Relaxed structures: Pt3Cu8

One point defect at a time was put into Pt3Cu8: Cu-on-Pt antisite (next to 11 Cu and 1 Pt); C interstitial. The perfect cell has 33 atoms. Its lattice was held, and the atoms relaxed.

A neutral Cu-on-Pt antisite (next to 11 Cu and 1 Pt) in Pt3Cu8 (C2/m), 33-atom cell, relaxed in r2SCAN:
33
Lattice="4.1008 -5.5697 0.0002 -4.1008 -5.5697 -0.0002 2.5443 0 -9.1217" pbc="T T T"
Cu 0.073 -7.43 -8.306
Cu 4.185 -5.57 -8.284
Cu 0.073 -3.71 -8.306
Cu 1.713 -9.286 -7.464
Cu 1.698 -5.57 -7.479
Cu 1.713 -1.854 -7.464
Cu 3.342 -7.418 -6.642
Cu -0.772 -5.57 -6.641
Cu 3.342 -3.721 -6.642
Pt 0.857 -7.427 -5.841
Pt 4.976 -5.57 -5.785
Pt 0.857 -3.712 -5.841
Cu 2.515 -5.57 -4.967
Cu 2.508 -9.296 -4.943
Cu 2.508 -1.844 -4.943
Cu 0.036 -9.292 -4.13
Cu -0.012 -5.57 -4.134
Cu 0.036 -1.847 -4.13
Pt 1.678 -7.431 -3.27
Cu -2.434 -5.57 -3.296
Pt 1.678 -3.708 -3.27
Cu -0.818 -7.393 -2.491
Cu 3.347 -5.57 -2.499
Cu -0.818 -3.746 -2.491
Cu 0.848 -9.298 -1.672
Cu 0.842 -5.57 -1.655
Cu 0.848 -1.841 -1.672
Cu -1.636 -5.57 -0.884
Cu 2.483 -7.427 -0.823
Cu 2.483 -3.713 -0.823
Pt 0.001 -7.418 -0.008
Pt -4.086 -5.57 -0.017
Pt 0.001 -3.721 -0.008

A neutral Cu-on-Pt antisite (next to 11 Cu and 1 Pt) in Pt3Cu8 (C2/m), 33-atom cell, relaxed in PBEsol:
33
Lattice="4.083 -5.5434 0.0003 -4.083 -5.5434 -0.0003 2.5331 0 -9.0742" pbc="T T T"
Cu 0.074 -7.394 -8.264
Cu 0.074 -3.692 -8.264
Cu 4.166 -5.543 -8.241
Cu 1.706 -9.241 -7.425
Cu 1.692 -5.543 -7.44
Cu 1.706 -1.845 -7.425
Cu 3.329 -7.384 -6.607
Cu -0.766 -5.543 -6.607
Cu 3.329 -3.703 -6.607
Pt 0.856 -7.391 -5.809
Pt 4.957 -5.543 -5.756
Pt 0.856 -3.695 -5.809
Cu 2.498 -9.25 -4.919
Cu 2.505 -5.543 -4.943
Cu 2.498 -1.837 -4.919
Cu 0.034 -9.248 -4.109
Cu -0.013 -5.543 -4.113
Cu 0.034 -1.839 -4.109
Pt 1.668 -7.393 -3.256
Cu -2.425 -5.543 -3.278
Pt 1.668 -3.694 -3.256
Cu -0.816 -7.362 -2.478
Cu 3.33 -5.543 -2.485
Cu -0.816 -3.725 -2.478
Cu 0.843 -9.253 -1.664
Cu 0.843 -1.833 -1.664
Cu 0.839 -5.543 -1.645
Cu -1.629 -5.543 -0.876
Cu 2.471 -7.391 -0.819
Cu 2.471 -3.695 -0.819
Pt 0.001 -7.384 -0.008
Pt -4.069 -5.543 -0.016
Pt 0.001 -3.703 -0.008

A neutral C interstitial in Pt3Cu8 (C2/m), 33-atom cell, relaxed in r2SCAN:
34
Lattice="4.1008 -5.5697 0.0002 -4.1008 -5.5697 -0.0002 2.5443 0 -9.1217" pbc="T T T"
Cu 0.072 -7.426 -8.405
Cu 4.194 -5.565 -8.345
Cu 0.094 -3.717 -8.345
Cu 1.739 -9.302 -7.546
Cu 1.739 -5.55 -7.546
Cu 1.737 -1.857 -7.532
Cu 3.395 -7.426 -6.691
Cu -0.736 -5.55 -6.739
Cu 3.364 -3.733 -6.739
Pt 0.925 -7.426 -6.005
Pt 5.005 -5.564 -5.912
Pt 0.904 -3.719 -5.912
Cu 2.565 -9.287 -5.039
Cu 2.565 -5.565 -5.039
Cu 2.467 -1.857 -5.043
Cu 0.03 -9.36 -4.214
C 0.108 -7.426 -4.207
Cu 0.03 -5.492 -4.214
Cu 0.068 -1.857 -4.212
Pt -2.427 -5.548 -3.309
Pt 1.674 -3.735 -3.309
Pt 1.812 -7.426 -3.249
Cu 3.33 -5.533 -2.503
Cu -0.77 -3.75 -2.504
Cu -0.795 -7.426 -2.448
Cu 0.811 -1.857 -1.718
Cu 0.875 -9.287 -1.644
Cu 0.875 -5.565 -1.644
Cu -1.618 -5.579 -0.862
Cu 2.483 -3.703 -0.862
Cu 2.491 -7.426 -0.813
Pt 4.11 -5.567 -0.056
Pt 0.009 -3.715 -0.056
Pt 0.013 -7.426 -0.008

A neutral C interstitial in Pt3Cu8 (C2/m), 33-atom cell, relaxed in PBEsol:
34
Lattice="4.083 -5.5434 0.0003 -4.083 -5.5434 -0.0003 2.5331 0 -9.0742" pbc="T T T"
Cu 0.074 -7.391 -8.358
Cu 4.176 -5.538 -8.303
Cu 0.093 -3.701 -8.304
Cu 1.732 -9.258 -7.505
Cu 1.732 -5.525 -7.505
Cu 1.729 -1.848 -7.494
Cu 3.38 -7.391 -6.655
Cu -0.733 -5.527 -6.699
Cu 3.35 -3.712 -6.699
Pt 0.922 -7.391 -5.967
Pt 4.983 -5.537 -5.88
Pt 0.9 -3.702 -5.88
Cu 2.552 -9.243 -5.011
Cu 2.552 -5.539 -5.011
Cu 2.456 -1.848 -5.023
Cu 0.033 -9.315 -4.19
C 0.096 -7.391 -4.18
Cu 0.033 -5.468 -4.19
Cu 0.066 -1.848 -4.19
Pt -2.414 -5.527 -3.296
Pt 1.669 -3.712 -3.296
Pt 1.8 -7.391 -3.237
Cu 3.316 -5.508 -2.492
Cu -0.767 -3.731 -2.492
Cu -0.791 -7.391 -2.434
Cu 0.809 -1.848 -1.708
Cu 0.869 -9.244 -1.642
Cu 0.869 -5.538 -1.642
Cu -1.61 -5.552 -0.857
Cu 2.473 -3.687 -0.856
Cu 2.48 -7.391 -0.812
Pt 4.093 -5.541 -0.055
Pt 0.01 -3.698 -0.056
Pt 0.016 -7.391 -0.009
